Crystal record: NaLaZr2O6 (Amm2)

This crystal was built from NaLaTi2O6 (Cm; itself made from BaTiO3 by substitution) by replacing Ti by Zr.

How was it computed?
Structure relaxed by PBEsol in the program VASP. Also run on that structure: r2SCAN (VASP). Relaxed separately: the machine-learned potential SevenNet-0.

Computing times, on virtual CPUs of a shared server
Method | k-points | One run
PBEsol (VASP) | 8×8×4 | 3 min on 2 CPUs
r2SCAN (VASP) | 8×8×4 | 8.6 min on 4 CPUs
SevenNet-0 | n/a | under 1 s on 1 CPU
One run is the wall time to compute the 10-atom cell from scratch, at fixed geometry with those k-points, plus any analysis of its bands, orbitals and charges, which differs between methods.

A machine-learned potential finds that this structure, once disturbed, distorts and gains at least 63 meV per atom.

What does the calculation predict?
Method | Band gap (eV) | Formation energy (eV/atom) | Volume per atom (Å³) | Harmonic-mean hole mass (m_e)
PBEsol | 3.38 | −3.258 | 13.89 | 1.44
SevenNet-0 | n/a | −3.128 | 14.61 | n/a
r2SCAN | 3.97 | n/a | n/a | n/a

In PBEsol the gap is indirect; the valence edge is mainly O p; the conduction edge is mainly Zr d.

What is known of its stability?
At 0 K, SevenNet-0 finds it unstable, with imaginary vibration at the zone centre (down to 62i cm⁻¹).

Where are the atoms?
data_NaLaZr2O6
_symmetry_space_group_name_H-M 'Amm2'
_symmetry_Int_Tables_number 38
_cell_length_a 8.284
_cell_length_b 5.752
_cell_length_c 5.831
_cell_angle_alpha 90
_cell_angle_beta 90
_cell_angle_gamma 90
loop_
_atom_site_label
_atom_site_fract_x
_atom_site_fract_y
_atom_site_fract_z
O1 0.2811 0.2597 0.2713
O2 0 0 0.5279
O3 0.5 0 0.5328
Na1 0 0 0.9464
Zr1 0.246 0 0.5015
La1 0.5 0 0.9625

La has 5 O at 2.51 to 2.54 Å; Zr has 6 O at 2.03 to 2.11 Å.